Relaxed structures: Li2NbBiO6

Biaxial strain was applied to Li2NbBiO6 in the (0001) plane. Positive strain is tensile. The atoms and the rest of the lattice relaxed, so that the only stress is the imposed one.

Li2NbBiO6 (R3), -1% biaxial strain in the (0001) plane, relaxed in PBEsol (VASP):
{"group": "R3", "cell": {"a": 5.292, "c": 14.347}, "sites": [["Bi", "3a", 0, 0, 0.1425], ["Li", "3a", 0, 0, 0.3599], ["Li", "3a", 0, 0, 0.6466], ["Nb", "3a", 0, 0, 0.8563], ["O", "9b", 0.0014, 0.7144, 0.7527], ["O", "9b", 0.0436, 0.3442, 0.9122]]}

Li2NbBiO6 (R3), -2% biaxial strain in the (0001) plane, relaxed in PBEsol (VASP):
{"group": "R3", "cell": {"a": 5.239, "c": 14.409}, "sites": [["Bi", "3a", 0, 0, 0.142], ["Li", "3a", 0, 0, 0.3585], ["Li", "3a", 0, 0, 0.6471], ["Nb", "3a", 0, 0, 0.8567], ["O", "9b", 0.0412, 0.3454, 0.9124], ["O", "9b", 0.0477, 0.6693, 0.4195]]}

Li2NbBiO6 (R3), -3% biaxial strain in the (0001) plane, relaxed in PBEsol (VASP):
{"group": "R3", "cell": {"a": 5.185, "c": 14.477}, "sites": [["Bi", "3a", 0, 0, 0.1414], ["Li", "3a", 0, 0, 0.3569], ["Li", "3a", 0, 0, 0.6477], ["Nb", "3a", 0, 0, 0.8573], ["O", "9b", 0.0387, 0.3467, 0.9127], ["O", "9b", 0.0492, 0.6735, 0.4196]]}

Li2NbBiO6 (R3), -3% biaxial strain in the (0001) plane, other dimensions held, relaxed in PBEsol (VASP):
{"group": "R3", "cell": {"a": 5.185, "c": 14.291}, "sites": [["Bi", "3a", 0, 0, 0.1408], ["Li", "3a", 0, 0, 0.3567], ["Li", "3a", 0, 0, 0.6469], ["Nb", "3a", 0, 0, 0.8578], ["O", "9b", 0.0387, 0.3473, 0.9134], ["O", "9b", 0.0496, 0.6742, 0.4191]]}
